Relaxed structures: MnS

In MnS, one S atom in 14 was replaced by N, As or Se. All runs used one cell of 28 atoms, in which the atoms and the lattice relaxed.

As substituting for S in MnS (R-3m), 1 in 14, spin-polarized, relaxed in PBEsol (Quantum ESPRESSO):
{"group": "R-3", "cell": {"a": 9.461, "c": 17.278}, "sites": [["As", "3a", 0, 0, 0], ["Mn", "6c", 0, 0, 0.2509], ["Mn", "18f", 0.0473, 0.8081, 0.9158], ["Mn", "18f", 0.0485, 0.8101, 0.4165], ["S", "3b", 0, 0, 0.5], ["S", "18f", 0.047, 0.8097, 0.6668], ["S", "18f", 0.0476, 0.8094, 0.167]]}
